Relaxed structures: Hf2ZrTiSi4

Biaxial strain was applied to Hf2ZrTiSi4 in the (100) plane. Positive strain is tensile. Indices refer to the conventional cell of the ordered crystal (Pm). The atoms and the rest of the lattice relaxed, so that the only stress is the imposed one.

Hf2ZrTiSi4 (Pm), -1.5% biaxial strain in the (100) plane, relaxed in PBEsol (VASP):
{"group": "Pm", "cell": {"a": 5.217, "b": 3.672, "c": 6.674, "beta": 90.6}, "sites": [["Hf", "1a", 0.6274, 0, 0.6734], ["Hf", "1a", 0.8758, 0, 0.1721], ["Si", "1a", 0.1392, 0, 0.5561], ["Si", "1a", 0.3542, 0, 0.0326], ["Si", "1b", 0.6396, 0.5, 0.9532], ["Si", "1b", 0.8664, 0.5, 0.4602], ["Ti", "1b", 0.1224, 0.5, 0.8265], ["Zr", "1b", 0.3749, 0.5, 0.3259]]}

Hf2ZrTiSi4 (Pm), -0.75% biaxial strain in the (100) plane, relaxed in PBEsol (VASP):
{"group": "Pm", "cell": {"a": 5.196, "b": 3.7, "c": 6.725, "beta": 90.6}, "sites": [["Hf", "1a", 0.6282, 0, 0.6747], ["Hf", "1a", 0.8746, 0, 0.1735], ["Si", "1a", 0.1397, 0, 0.5553], ["Si", "1a", 0.3536, 0, 0.0324], ["Si", "1b", 0.6405, 0.5, 0.9534], ["Si", "1b", 0.8656, 0.5, 0.4606], ["Ti", "1b", 0.1235, 0.5, 0.8253], ["Zr", "1b", 0.3742, 0.5, 0.3248]]}

Hf2ZrTiSi4 (Pm), +0.75% biaxial strain in the (100) plane, relaxed in PBEsol (VASP):
{"group": "Pm", "cell": {"a": 5.155, "b": 3.756, "c": 6.826, "beta": 90.61}, "sites": [["Hf", "1a", 0.6299, 0, 0.6775], ["Hf", "1a", 0.8722, 0, 0.1763], ["Si", "1a", 0.1409, 0, 0.5535], ["Si", "1a", 0.3524, 0, 0.032], ["Si", "1b", 0.6423, 0.5, 0.9539], ["Si", "1b", 0.8638, 0.5, 0.4617], ["Ti", "1b", 0.1257, 0.5, 0.8229], ["Zr", "1b", 0.3728, 0.5, 0.3224]]}

Hf2ZrTiSi4 (Pm), +1.5% biaxial strain in the (100) plane, relaxed in PBEsol (VASP):
{"group": "Pm", "cell": {"a": 5.135, "b": 3.784, "c": 6.877, "beta": 90.61}, "sites": [["Hf", "1a", 0.6307, 0, 0.6789], ["Hf", "1a", 0.8711, 0, 0.1777], ["Si", "1a", 0.1415, 0, 0.5526], ["Si", "1a", 0.3517, 0, 0.0317], ["Si", "1b", 0.6433, 0.5, 0.9542], ["Si", "1b", 0.863, 0.5, 0.4623], ["Ti", "1b", 0.1267, 0.5, 0.8216], ["Zr", "1b", 0.3721, 0.5, 0.3211]]}

Hf2ZrTiSi4 (Pm), +1.5% biaxial strain in the (100) plane, other dimensions held, relaxed in PBEsol (VASP):
{"group": "Pm", "cell": {"a": 5.175, "b": 3.784, "c": 6.877, "beta": 90.62}, "sites": [["Hf", "1a", 0.6302, 0, 0.678], ["Hf", "1a", 0.8717, 0, 0.1768], ["Si", "1a", 0.1411, 0, 0.5532], ["Si", "1a", 0.3521, 0, 0.0321], ["Si", "1b", 0.6428, 0.5, 0.9539], ["Si", "1b", 0.8634, 0.5, 0.4617], ["Ti", "1b", 0.1262, 0.5, 0.8224], ["Zr", "1b", 0.3725, 0.5, 0.322]]}
